Relaxed structures: Cu2HgSnS4

A uniaxial stress strained Cu2HgSnS4 along [110]. Positive strain is tensile. The atoms and the rest of the lattice relaxed, so that the only stress is the imposed one.

Cu2HgSnS4 (I-42m), relaxed in N12 (VASP):
{"group": "I-42m", "cell": {"a": 5.557, "c": 10.876}, "sites": [["Cu", "4d", 0, 0.5, 0.25], ["Hg", "2a", 0, 0, 0], ["S", "8i", 0.2391, 0.2391, 0.64], ["Sn", "2b", 0, 0, 0.5]]}

Cu2HgSnS4 (I-42m), relaxed in vdW-DF (SIESTA):
{"group": "I-42m", "cell": {"a": 5.82, "c": 11.313}, "sites": [["Cu", "4d", 0, 0.5, 0.25], ["Hg", "2a", 0, 0, 0], ["S", "8i", 0.24, 0.24, 0.6404], ["Sn", "2b", 0, 0, 0.5]]}

Cu2HgSnS4 (I-42m), -2% uniaxial strain along [110], relaxed in r2SCAN (our DFT code):
{"group": "Fmm2", "cell": {"a": 7.744, "b": 7.898, "c": 11.082}, "sites": [["Cu", "8b", 0.25, 0.25, 0.2487], ["Hg", "4a", 0, 0, 0.9981], ["S", "8c", 0, 0.2396, 0.3603], ["S", "8d", 0.2408, 0, 0.642], ["Sn", "4a", 0, 0, 0.5001]]}

Cu2HgSnS4 (I-42m), -2% uniaxial strain along [110], relaxed in PBEsol (our DFT code):
{"group": "Fmm2", "cell": {"a": 7.668, "b": 7.822, "c": 11.035}, "sites": [["Cu", "8b", 0.25, 0.25, 0.2486], ["Hg", "4a", 0, 0, 0.9983], ["S", "8c", 0, 0.2421, 0.3586], ["S", "8d", 0.243, 0, 0.6436], ["Sn", "4a", 0, 0, 0.4999]]}

Cu2HgSnS4 (I-42m), -2% uniaxial strain along [110], relaxed in r2SCAN+SOC (our DFT code):
{"group": "Fmm2", "cell": {"a": 7.729, "b": 7.882, "c": 11.09}, "sites": [["Cu", "8b", 0.25, 0.25, 0.2486], ["Hg", "4a", 0, 0, 0.998], ["S", "8c", 0, 0.2403, 0.3607], ["S", "8d", 0.2415, 0, 0.6416], ["Sn", "4a", 0, 0, 0.5001]]}

Cu2HgSnS4 (I-42m), -2% uniaxial strain along [110], relaxed in HISS (our DFT code):
{"group": "Fmm2", "cell": {"a": 7.746, "b": 7.9, "c": 11.056}, "sites": [["Cu", "8b", 0.25, 0.25, 0.2486], ["Hg", "4a", 0, 0, 0.9981], ["S", "8c", 0, 0.2382, 0.3657], ["S", "8d", 0.2396, 0, 0.6366], ["Sn", "4a", 0, 0, 0.5001]]}

Cu2HgSnS4 (I-42m), -2% uniaxial strain along [110], relaxed in vdW-DF (SIESTA):
{"group": "Fmm2", "cell": {"a": 8.067, "b": 8.225, "c": 11.466}, "sites": [["Cu", "8b", 0.25, 0.25, 0.2488], ["Hg", "4a", 0, 0, 0.9985], ["S", "8c", 0, 0.24, 0.361], ["S", "8d", 0.2408, 0, 0.641], ["Sn", "4a", 0, 0, 0.4999]]}

Cu2HgSnS4 (I-42m), -1% uniaxial strain along [110], relaxed in r2SCAN (our DFT code):
{"group": "Fmm2", "cell": {"a": 7.823, "b": 7.9, "c": 11.006}, "sites": [["Cu", "8b", 0.25, 0.25, 0.2494], ["Hg", "4a", 0, 0, 0.9991], ["S", "8c", 0, 0.2398, 0.3596], ["S", "8d", 0.2403, 0, 0.6416], ["Sn", "4a", 0, 0, 0.5]]}

Cu2HgSnS4 (I-42m), -1% uniaxial strain along [110], relaxed in PBEsol (our DFT code):
{"group": "Fmm2", "cell": {"a": 7.746, "b": 7.823, "c": 10.96}, "sites": [["Cu", "8b", 0.25, 0.25, 0.2493], ["Hg", "4a", 0, 0, 0.9992], ["S", "8c", 0, 0.2422, 0.3579], ["S", "8d", 0.2426, 0, 0.6433], ["Sn", "4a", 0, 0, 0.4999]]}

Cu2HgSnS4 (I-42m), -1% uniaxial strain along [110], relaxed in r2SCAN+SOC (our DFT code):
{"group": "Fmm2", "cell": {"a": 7.807, "b": 7.884, "c": 11.015}, "sites": [["Cu", "8b", 0.25, 0.25, 0.2493], ["Hg", "4a", 0, 0, 0.999], ["S", "8c", 0, 0.2405, 0.3599], ["S", "8d", 0.2411, 0, 0.6412], ["Sn", "4a", 0, 0, 0.5]]}

Cu2HgSnS4 (I-42m), -1% uniaxial strain along [110], relaxed in HISS (our DFT code):
{"group": "Fmm2", "cell": {"a": 7.825, "b": 7.902, "c": 10.983}, "sites": [["Cu", "8b", 0.25, 0.25, 0.2493], ["Hg", "4a", 0, 0, 0.9991], ["S", "8c", 0, 0.2384, 0.365], ["S", "8d", 0.2391, 0, 0.6362], ["Sn", "4a", 0, 0, 0.5]]}

Cu2HgSnS4 (I-42m), -1% uniaxial strain along [110], relaxed in vdW-DF (SIESTA):
{"group": "Fmm2", "cell": {"a": 8.149, "b": 8.227, "c": 11.39}, "sites": [["Cu", "8b", 0.25, 0.25, 0.2494], ["Hg", "4a", 0, 0, 0.9993], ["S", "8c", 0, 0.24, 0.3603], ["S", "8d", 0.2404, 0, 0.6406], ["Sn", "4a", 0, 0, 0.4999]]}

Cu2HgSnS4 (I-42m), +1% uniaxial strain along [110], relaxed in r2SCAN (our DFT code):
{"group": "Fmm2", "cell": {"a": 7.906, "b": 7.981, "c": 10.853}, "sites": [["Cu", "8b", 0.25, 0.25, 0.2494], ["Hg", "4a", 0, 0, 0.9991], ["S", "8c", 0, 0.2396, 0.3592], ["S", "8d", 0.24, 0, 0.6419], ["Sn", "4a", 0, 0, 0.4999]]}

Cu2HgSnS4 (I-42m), +1% uniaxial strain along [110], relaxed in PBEsol (our DFT code):
{"group": "Fmm2", "cell": {"a": 7.827, "b": 7.903, "c": 10.806}, "sites": [["Cu", "8b", 0.25, 0.25, 0.2494], ["Hg", "4a", 0, 0, 0.9992], ["S", "8c", 0, 0.242, 0.3575], ["S", "8d", 0.2423, 0, 0.6436], ["Sn", "4a", 0, 0, 0.4999]]}

Cu2HgSnS4 (I-42m), +1% uniaxial strain along [110], relaxed in r2SCAN+SOC (our DFT code):
{"group": "Fmm2", "cell": {"a": 7.889, "b": 7.965, "c": 10.863}, "sites": [["Cu", "8b", 0.25, 0.25, 0.2494], ["Hg", "4a", 0, 0, 0.9991], ["S", "8c", 0, 0.2403, 0.3596], ["S", "8d", 0.2407, 0, 0.6415], ["Sn", "4a", 0, 0, 0.4999]]}

Cu2HgSnS4 (I-42m), +1% uniaxial strain along [110], relaxed in HISS (our DFT code):
{"group": "Fmm2", "cell": {"a": 7.908, "b": 7.983, "c": 10.837}, "sites": [["Cu", "8b", 0.25, 0.25, 0.2493], ["Hg", "4a", 0, 0, 0.9991], ["S", "8c", 0, 0.2382, 0.3647], ["S", "8d", 0.2388, 0, 0.6364], ["Sn", "4a", 0, 0, 0.5]]}

Cu2HgSnS4 (I-42m), +1% uniaxial strain along [110], relaxed in vdW-DF (SIESTA):
{"group": "Fmm2", "cell": {"a": 8.234, "b": 8.314, "c": 11.236}, "sites": [["Cu", "8b", 0.25, 0.25, 0.2495], ["Hg", "4a", 0, 0, 0.9993], ["S", "8c", 0, 0.2397, 0.3599], ["S", "8d", 0.24, 0, 0.641], ["Sn", "4a", 0, 0, 0.4999]]}

Cu2HgSnS4 (I-42m), +2% uniaxial strain along [110], relaxed in r2SCAN (our DFT code):
{"group": "Fmm2", "cell": {"a": 7.91, "b": 8.06, "c": 10.775}, "sites": [["Cu", "8b", 0.25, 0.25, 0.2489], ["Hg", "4a", 0, 0, 0.9983], ["S", "8c", 0, 0.2393, 0.3595], ["S", "8d", 0.24, 0, 0.6425], ["Sn", "4a", 0, 0, 0.4998]]}

Cu2HgSnS4 (I-42m), +2% uniaxial strain along [110], relaxed in PBEsol (our DFT code):
{"group": "Fmm2", "cell": {"a": 7.831, "b": 7.981, "c": 10.729}, "sites": [["Cu", "8b", 0.25, 0.25, 0.2488], ["Hg", "4a", 0, 0, 0.9984], ["S", "8c", 0, 0.2418, 0.3578], ["S", "8d", 0.2423, 0, 0.6443], ["Sn", "4a", 0, 0, 0.4997]]}

Cu2HgSnS4 (I-42m), +2% uniaxial strain along [110], relaxed in N12 (VASP):
{"group": "Fmm2", "cell": {"a": 7.867, "b": 8.017, "c": 10.725}, "sites": [["Cu", "8b", 0.25, 0.25, 0.249], ["Hg", "4a", 0, 0, 0.9987], ["S", "8c", 0, 0.2385, 0.3606], ["S", "8d", 0.2391, 0, 0.6413], ["Sn", "4a", 0, 0, 0.4996]]}

Cu2HgSnS4 (I-42m), +2% uniaxial strain along [110], relaxed in r2SCAN+SOC (our DFT code):
{"group": "Fmm2", "cell": {"a": 7.893, "b": 8.044, "c": 10.785}, "sites": [["Cu", "8b", 0.25, 0.25, 0.2489], ["Hg", "4a", 0, 0, 0.9983], ["S", "8c", 0, 0.24, 0.3599], ["S", "8d", 0.2408, 0, 0.6422], ["Sn", "4a", 0, 0, 0.4998]]}

Cu2HgSnS4 (I-42m), +2% uniaxial strain along [110], relaxed in HISS (our DFT code):
{"group": "Fmm2", "cell": {"a": 7.911, "b": 8.063, "c": 10.763}, "sites": [["Cu", "8b", 0.25, 0.25, 0.2487], ["Hg", "4a", 0, 0, 0.9983], ["S", "8c", 0, 0.2377, 0.3652], ["S", "8d", 0.2389, 0, 0.637], ["Sn", "4a", 0, 0, 0.5]]}

Cu2HgSnS4 (I-42m), +2% uniaxial strain along [110], relaxed in vdW-DF (SIESTA):
{"group": "Fmm2", "cell": {"a": 8.239, "b": 8.396, "c": 11.158}, "sites": [["Cu", "8b", 0.25, 0.25, 0.249], ["Hg", "4a", 0, 0, 0.9989], ["S", "8c", 0, 0.2395, 0.3602], ["S", "8d", 0.2399, 0, 0.6416], ["Sn", "4a", 0, 0, 0.4996]]}

Cu2HgSnS4 (I-42m), +2% uniaxial strain along [110], other dimensions held, relaxed in r2SCAN (our DFT code):
{"group": "Fmm2", "cell": {"a": 7.902, "b": 8.06, "c": 10.929}, "sites": [["Cu", "8b", 0.25, 0.25, 0.2489], ["Hg", "4a", 0, 0, 0.9983], ["S", "8c", 0, 0.2391, 0.36], ["S", "8d", 0.2399, 0, 0.6421], ["Sn", "4a", 0, 0, 0.4998]]}

Cu2HgSnS4 (I-42m), +2% uniaxial strain along [110], other dimensions held, relaxed in PBEsol (our DFT code):
{"group": "Fmm2", "cell": {"a": 7.825, "b": 7.981, "c": 10.883}, "sites": [["Cu", "8b", 0.25, 0.25, 0.2488], ["Hg", "4a", 0, 0, 0.9985], ["S", "8c", 0, 0.2417, 0.3582], ["S", "8d", 0.2423, 0, 0.6439], ["Sn", "4a", 0, 0, 0.4997]]}

Cu2HgSnS4 (I-42m), +2% uniaxial strain along [110], other dimensions held, relaxed in r2SCAN+SOC (our DFT code):
{"group": "Fmm2", "cell": {"a": 7.886, "b": 8.044, "c": 10.939}, "sites": [["Cu", "8b", 0.25, 0.25, 0.2489], ["Hg", "4a", 0, 0, 0.9983], ["S", "8c", 0, 0.2398, 0.3604], ["S", "8d", 0.2407, 0, 0.6417], ["Sn", "4a", 0, 0, 0.4998]]}

Cu2HgSnS4 (I-42m), +2% uniaxial strain along [110], other dimensions held, relaxed in HISS (our DFT code):
{"group": "Fmm2", "cell": {"a": 7.904, "b": 8.063, "c": 10.91}, "sites": [["Cu", "8b", 0.25, 0.25, 0.2487], ["Hg", "4a", 0, 0, 0.9983], ["S", "8c", 0, 0.2375, 0.3659], ["S", "8d", 0.2387, 0, 0.6363], ["Sn", "4a", 0, 0, 0.5]]}

Cu2HgSnS4 (I-42m), +2% uniaxial strain along [110], other dimensions held, relaxed in vdW-DF (SIESTA):
{"group": "Fmm2", "cell": {"a": 8.232, "b": 8.396, "c": 11.311}, "sites": [["Cu", "8b", 0.25, 0.25, 0.249], ["Hg", "4a", 0, 0, 0.9988], ["S", "8c", 0, 0.2394, 0.3607], ["S", "8d", 0.24, 0, 0.6411], ["Sn", "4a", 0, 0, 0.4996]]}
